Relaxed structures: CaY4Rh5

Films of CaY4Rh5 were cut with (110) or (101) faces. Each has the bulk's composition, and bare surfaces. Indices refer to the conventional cell of the ordered crystal (P4/mmm). On the cubic axes of the simpler crystal in which Ca and Y aren't told apart, (110) is of the type {110} and (101) is of the type {510}. The in-plane lattice was held at the bulk's, and all atoms relaxed.

CaY4Rh5 (P4/mmm), relaxed in PBEsol:
{"group": "P4/mmm", "cell": {"a": 3.391, "c": 16.824}, "sites": [["Ca", "1a", 0, 0, 0], ["Rh", "1d", 0.5, 0.5, 0.5], ["Rh", "2h", 0.5, 0.5, 0.1084], ["Rh", "2h", 0.5, 0.5, 0.3021], ["Y", "2g", 0, 0, 0.1997], ["Y", "2g", 0, 0, 0.4]]}

The (110) surface of CaY4Rh5 (P4/mmm), 9.6 Å film, relaxed in r2SCAN:
40
Lattice="16.9925 0 0 0 4.8405 0 0 0 20.1914" pbc="T T F"
Ca 0 2.42 6.337
Y 3.418 2.42 6.408
Y 6.806 2.42 6.405
Y 10.187 2.42 6.405
Y 13.574 2.42 6.408
Rh 1.93 0 6.677
Rh 5.142 0 6.666
Rh 8.496 0 6.667
Rh 11.851 0 6.666
Rh 15.062 0 6.677
Rh 1.852 2.42 8.76
Rh 5.148 2.42 8.783
Rh 8.496 2.42 8.787
Rh 11.845 2.42 8.783
Rh 15.141 2.42 8.76
Ca 0 0 8.905
Y 3.399 0 8.915
Y 6.8 0 8.894
Y 10.192 0 8.894
Y 13.593 0 8.915
Ca 0 2.42 11.287
Y 3.399 2.42 11.276
Y 6.8 2.42 11.298
Y 10.192 2.42 11.298
Y 13.593 2.42 11.276
Rh 1.852 0 11.432
Rh 5.148 0 11.408
Rh 8.496 0 11.404
Rh 11.845 0 11.408
Rh 15.141 0 11.432
Rh 1.93 2.42 13.514
Rh 5.142 2.42 13.525
Rh 8.496 2.42 13.524
Rh 11.851 2.42 13.525
Rh 15.062 2.42 13.514
Y 3.418 0 13.783
Y 6.806 0 13.786
Y 10.187 0 13.786
Y 13.574 0 13.783
Ca 0 0 13.854

The (110) surface of CaY4Rh5 (P4/mmm), 9.6 Å film, relaxed in PBEsol:
40
Lattice="16.8253 0 0 0 4.7948 0 0 0 20.1914" pbc="T T F"
Ca 0 2.397 6.371
Y 3.389 2.397 6.435
Y 6.74 2.397 6.433
Y 10.085 2.397 6.433
Y 13.437 2.397 6.435
Rh 1.913 0 6.724
Rh 5.091 0 6.706
Rh 8.413 0 6.705
Rh 11.735 0 6.706
Rh 14.913 0 6.724
Rh 1.837 2.397 8.761
Rh 5.1 2.397 8.785
Rh 8.413 2.397 8.789
Rh 11.726 2.397 8.785
Rh 14.988 2.397 8.761
Ca 0 0 8.923
Y 3.373 0 8.935
Y 6.736 0 8.91
Y 10.089 0 8.91
Y 13.452 0 8.935
Ca 0 2.397 11.269
Y 3.373 2.397 11.256
Y 6.736 2.397 11.281
Y 10.089 2.397 11.281
Y 13.452 2.397 11.256
Rh 1.837 0 11.43
Rh 5.1 0 11.406
Rh 8.413 0 11.402
Rh 11.726 0 11.406
Rh 14.988 0 11.43
Rh 1.913 2.397 13.467
Rh 5.091 2.397 13.485
Rh 8.413 2.397 13.487
Rh 11.735 2.397 13.485
Rh 14.913 2.397 13.467
Ca 0 0 13.821
Y 3.389 0 13.756
Y 6.74 0 13.759
Y 10.085 0 13.759
Y 13.437 0 13.756

The (101) surface of CaY4Rh5 (P4/mmm), 10.0 Å film, relaxed in r2SCAN:
30
Lattice="17.3337 0 0 0 3.4228 0 0 0 22.3049" pbc="T T F"
Y 9.637 0 6.625
Rh 1.342 1.711 6.828
Y 13.132 0 7.392
Rh 4.915 1.711 7.407
Ca 16.638 0 7.759
Rh 8.138 1.711 7.935
Y 2.79 0 8.231
Rh 11.2 1.711 8.495
Y 6.103 0 9.033
Rh 14.412 1.711 9.091
Rh 0.779 1.711 9.707
Y 9.349 0 9.997
Rh 4.052 1.711 10.347
Y 12.646 0 10.734
Ca 15.982 0 11.152
Rh 7.315 1.711 11.152
Y 1.985 0 11.571
Rh 10.578 1.711 11.958
Y 5.281 0 12.308
Rh 13.852 1.711 12.598
Rh 0.218 1.711 13.213
Y 8.527 0 13.272
Rh 3.431 1.711 13.81
Y 11.84 0 14.074
Rh 6.493 1.711 14.37
Ca 15.326 0 14.546
Y 1.499 0 14.913
Rh 9.715 1.711 14.898
Rh 13.288 1.711 15.477
Y 4.994 0 15.68

The (101) surface of CaY4Rh5 (P4/mmm), 10.0 Å film, relaxed in PBEsol:
30
Lattice="17.1635 0 0 0 3.3904 0 0 0 22.3049" pbc="T T F"
Y 9.543 0 6.65
Rh 1.323 1.695 6.882
Y 12.996 0 7.419
Rh 4.888 1.695 7.435
Ca 16.463 0 7.783
Rh 8.064 1.695 7.969
Y 2.776 0 8.254
Rh 11.091 1.695 8.527
Y 6.049 0 9.064
Rh 14.26 1.695 9.12
Rh 0.769 1.695 9.717
Y 9.262 0 10.004
Rh 4.014 1.695 10.351
Y 12.519 0 10.743
Ca 15.825 0 11.152
Rh 7.243 1.695 11.152
Y 1.968 0 11.562
Rh 10.473 1.695 11.954
Y 5.225 0 12.301
Rh 13.718 1.695 12.588
Y 8.438 0 13.241
Rh 0.227 1.695 13.185
Rh 3.395 1.695 13.778
Y 11.711 0 14.051
Rh 6.422 1.695 14.336
Ca 15.187 0 14.522
Y 1.491 0 14.885
Rh 9.599 1.695 14.87
Rh 13.163 1.695 15.423
Y 4.944 0 15.655
